Relaxed structures: YO

One point defect at a time was put into YO: O vacancy; Y vacancy (14-fold site); Y vacancy (6-fold site). The perfect cell has 28 atoms. Its lattice was held, and the atoms relaxed.

YO (R-3m), relaxed in r2SCAN:
{"group": "R-3m", "cell": {"a": 3.594, "c": 19.379}, "sites": [["O", "6c", 0, 0, 0.1131], ["Y", "3a", 0, 0, 0], ["Y", "3b", 0, 0, 0.5]]}

YO (R-3m), relaxed in PBEsol:
{"group": "R-3m", "cell": {"a": 3.569, "c": 19.177}, "sites": [["O", "6c", 0, 0, 0.1131], ["Y", "3a", 0, 0, 0], ["Y", "3b", 0, 0, 0.5]]}

YO (R-3m), relaxed in r2SCAN+D3(BJ)-ATM:
{"group": "R-3m", "cell": {"a": 3.584, "c": 19.352}, "sites": [["O", "6c", 0, 0, 0.1131], ["Y", "3a", 0, 0, 0], ["Y", "3b", 0, 0, 0.5]]}

A neutral O vacancy in YO (R-3m), 28-atom cell, relaxed in r2SCAN:
{"group": "R3", "cell": {"a": 9.508, "c": 19.379}, "sites": [["O", "3a", 0, 0, 0.1146], ["O", "9b", 0.0455, 0.2304, 0.7814], ["O", "9b", 0.0466, 0.2341, 0.5535], ["O", "9b", 0.1421, 0.7101, 0.8856], ["O", "9b", 0.1457, 0.7163, 0.1122], ["Y", "3a", 0, 0, 0.0071], ["Y", "3a", 0, 0, 0.4992], ["Y", "9b", 0.0448, 0.2389, 0.1673], ["Y", "9b", 0.0488, 0.24, 0.6668], ["Y", "9b", 0.1361, 0.7158, 0.4985], ["Y", "9b", 0.1428, 0.7184, 0.9987]]}

A neutral O vacancy in YO (R-3m), 28-atom cell, relaxed in PBEsol:
{"group": "R3", "cell": {"a": 9.443, "c": 19.177}, "sites": [["O", "3a", 0, 0, 0.8858], ["O", "9b", 0.0431, 0.8087, 0.781], ["O", "9b", 0.0498, 0.8127, 0.5545], ["O", "9b", 0.1459, 0.4323, 0.1131], ["O", "9b", 0.1488, 0.4369, 0.8851], ["Y", "3a", 0, 0, 0.5007], ["Y", "3a", 0, 0, 0.9931], ["Y", "9b", 0.0491, 0.8024, 0.1683], ["Y", "9b", 0.0522, 0.8096, 0.6679], ["Y", "9b", 0.1389, 0.4277, 0.4994], ["Y", "9b", 0.142, 0.426, 0.9997]]}

A neutral O vacancy in YO (R-3m), 28-atom cell, relaxed in r2SCAN+D3(BJ)-ATM:
{"group": "R3", "cell": {"a": 9.481, "c": 19.352}, "sites": [["O", "3a", 0, 0, 0.8857], ["O", "9b", 0.0433, 0.8089, 0.781], ["O", "9b", 0.0495, 0.8122, 0.5545], ["O", "9b", 0.1457, 0.4325, 0.1131], ["O", "9b", 0.1484, 0.4362, 0.8853], ["Y", "3a", 0, 0, 0.5008], ["Y", "3a", 0, 0, 0.9932], ["Y", "9b", 0.0491, 0.8031, 0.1679], ["Y", "9b", 0.0516, 0.8095, 0.6679], ["Y", "9b", 0.1393, 0.4278, 0.4995], ["Y", "9b", 0.1421, 0.4267, 0.9998]]}

A neutral Y vacancy (14-fold site) in YO (R-3m), 28-atom cell, spin-polarized, relaxed in r2SCAN:
{"group": "R-3", "cell": {"a": 9.508, "c": 19.379}, "sites": [["O", "6c", 0, 0, 0.1242], ["O", "18f", 0.0527, 0.2501, 0.7769], ["O", "18f", 0.0528, 0.2415, 0.5538], ["Y", "3b", 0, 0, 0.5], ["Y", "18f", 0.0468, 0.236, 0.6657], ["Y", "18f", 0.0478, 0.2332, 0.1681]]}

A neutral Y vacancy (14-fold site) in YO (R-3m), 28-atom cell, spin-polarized, relaxed in PBEsol:
{"group": "R-3", "cell": {"a": 9.443, "c": 19.177}, "sites": [["O", "6c", 0, 0, 0.1229], ["O", "18f", 0.0519, 0.8109, 0.5538], ["O", "18f", 0.0521, 0.8034, 0.7772], ["Y", "3b", 0, 0, 0.5], ["Y", "18f", 0.0463, 0.8105, 0.6658], ["Y", "18f", 0.0479, 0.815, 0.1677]]}

A neutral Y vacancy (14-fold site) in YO (R-3m), 28-atom cell, spin-polarized, relaxed in r2SCAN+D3(BJ)-ATM:
{"group": "R-3", "cell": {"a": 9.481, "c": 19.352}, "sites": [["O", "6c", 0, 0, 0.1234], ["O", "18f", 0.0525, 0.8111, 0.5538], ["O", "18f", 0.0525, 0.8029, 0.7769], ["Y", "3b", 0, 0, 0.5], ["Y", "18f", 0.0468, 0.8106, 0.6657], ["Y", "18f", 0.0478, 0.8147, 0.168]]}

A neutral Y vacancy (6-fold site) in YO (R-3m), 28-atom cell, relaxed in r2SCAN:
{"group": "R-3", "cell": {"a": 9.508, "c": 19.379}, "sites": [["O", "6c", 0, 0, 0.1113], ["O", "18f", 0.0457, 0.2362, 0.7774], ["O", "18f", 0.0503, 0.4399, 0.2275], ["Y", "3a", 0, 0, 0], ["Y", "18f", 0.0493, 0.2359, 0.6663], ["Y", "18f", 0.0499, 0.2419, 0.1661]]}

A neutral Y vacancy (6-fold site) in YO (R-3m), 28-atom cell, relaxed in PBEsol:
{"group": "R-3", "cell": {"a": 9.443, "c": 19.177}, "sites": [["O", "6c", 0, 0, 0.3885], ["O", "18f", 0.046, 0.8098, 0.2777], ["O", "18f", 0.0519, 0.611, 0.7273], ["Y", "3b", 0, 0, 0.5], ["Y", "18f", 0.0496, 0.814, 0.1665], ["Y", "18f", 0.05, 0.8081, 0.666]]}

A neutral Y vacancy (6-fold site) in YO (R-3m), 28-atom cell, relaxed in r2SCAN+D3(BJ)-ATM:
{"group": "R-3", "cell": {"a": 9.481, "c": 19.352}, "sites": [["O", "6c", 0, 0, 0.3887], ["O", "18f", 0.0458, 0.8096, 0.2774], ["O", "18f", 0.0512, 0.6106, 0.7275], ["Y", "3b", 0, 0, 0.5], ["Y", "18f", 0.0494, 0.8137, 0.1663], ["Y", "18f", 0.0501, 0.808, 0.6661]]}
